Relaxed structures: SrRh2Al2

Films of SrRh2Al2 with (100) faces were cut to different thicknesses. Each has the bulk's composition, and bare surfaces. The in-plane lattice was held at the bulk's, and all atoms relaxed.

SrRh2Al2 (P4/nmm), relaxed in PBEsol (VASP):
{"group": "P4/nmm", "origin": 2, "cell": {"a": 4.321, "c": 10.005}, "sites": [["Al", "2b", 0.25, 0.75, 0.5], ["Al", "2c", 0.25, 0.25, 0.1181], ["Rh", "2a", 0.25, 0.75, 0], ["Rh", "2c", 0.25, 0.25, 0.3751], ["Sr", "2c", 0.25, 0.25, 0.7602]]}

The (100) surface of SrRh2Al2 (P4/nmm), 4.3 Å film, relaxed in r2SCAN (VASP):
10
Lattice="4.3499 0 0 0 10.0561 0 0 0 15.1593" pbc="T T F"
Sr 0 8.398 5.651
Rh 2.175 0.598 6.846
Al 2.175 3.393 6.778
Al 0 1.706 7.001
Rh 2.175 5.958 7.517
Rh 0 4.098 7.643
Al 2.175 8.35 8.158
Rh 0 9.458 8.314
Al 0 6.663 8.381
Sr 2.175 1.659 9.508

The (100) surface of SrRh2Al2 (P4/nmm), 4.3 Å film, relaxed in PBEsol (VASP):
10
Lattice="4.3212 0 0 0 10.0054 0 0 0 15.1593" pbc="T T F"
Sr 0 8.271 5.71
Al 2.161 3.389 6.725
Rh 2.161 0.575 6.853
Al 0 1.697 6.976
Rh 2.161 5.906 7.543
Rh 0 4.099 7.616
Al 2.161 8.308 8.184
Rh 0 9.43 8.307
Al 0 6.617 8.435
Sr 2.161 1.735 9.449

The (100) surface of SrRh2Al2 (P4/nmm), 6.5 Å film, relaxed in r2SCAN (VASP):
15
Lattice="4.3499 0 0 0 10.0561 0 0 0 17.3186" pbc="T T F"
Sr 0 7.706 6.417
Al 0 1.231 6.48
Rh 0 3.784 6.503
Rh 2.175 0.092 6.636
Al 2.175 4.891 6.668
Sr 2.175 2.351 8.659
Al 0 4.93 8.659
Rh 2.175 6.326 8.659
Al 2.175 8.871 8.659
Rh 0 10.023 8.659
Rh 2.175 0.092 10.683
Al 2.175 4.891 10.65
Al 0 1.231 10.839
Rh 0 3.784 10.816
Sr 0 7.706 10.901

The (100) surface of SrRh2Al2 (P4/nmm), 6.5 Å film, relaxed in PBEsol (VASP):
15
Lattice="4.3212 0 0 0 10.0054 0 0 0 17.3186" pbc="T T F"
Sr 0 7.677 6.449
Al 0 1.235 6.481
Rh 0 3.759 6.516
Rh 2.161 0.087 6.659
Al 2.161 4.865 6.652
Sr 2.161 2.346 8.659
Al 0 4.915 8.659
Rh 2.161 6.288 8.659
Al 2.161 8.797 8.659
Rh 0 9.974 8.659
Rh 2.161 0.087 10.66
Al 2.161 4.865 10.666
Al 0 1.235 10.837
Rh 0 3.759 10.803
Sr 0 7.677 10.869

The (100) surface of SrRh2Al2 (P4/nmm), 8.6 Å film, relaxed in r2SCAN (VASP):
20
Lattice="4.3499 0 0 0 10.0561 0 0 0 19.4779" pbc="T T F"
Sr 0 7.752 6.379
Al 0 1.304 6.49
Rh 2.175 0.173 6.615
Rh 0 3.806 6.559
Al 2.175 4.871 6.634
Rh 2.175 6.317 8.592
Al 2.175 8.915 8.609
Rh 0 0.024 8.654
Sr 2.175 2.401 8.726
Al 0 5.005 8.671
Al 2.175 5.051 10.806
Sr 0 7.655 10.752
Rh 2.175 10.032 10.824
Al 0 1.141 10.869
Rh 0 3.74 10.886
Al 0 5.185 12.844
Rh 2.175 6.25 12.919
Rh 0 9.884 12.863
Al 2.175 8.752 12.988
Sr 2.175 2.304 13.099

The (100) surface of SrRh2Al2 (P4/nmm), 8.6 Å film, relaxed in PBEsol (VASP):
20
Lattice="4.3212 0 0 0 10.0054 0 0 0 19.4779" pbc="T T F"
Sr 0 7.7 6.428
Al 0 1.278 6.491
Rh 0 3.762 6.595
Al 2.161 4.826 6.605
Rh 2.161 0.128 6.653
Rh 2.161 6.273 8.57
Al 2.161 8.829 8.647
Rh 0 0.01 8.66
Sr 2.161 2.386 8.711
Al 0 4.973 8.697
Al 0 1.176 10.83
Al 2.161 5.033 10.78
Sr 0 7.619 10.767
Rh 2.161 9.995 10.818
Rh 0 3.732 10.908
Rh 0 9.877 12.824
Al 0 5.179 12.873
Rh 2.161 6.243 12.883
Sr 2.161 2.305 13.05
Al 2.161 8.728 12.987
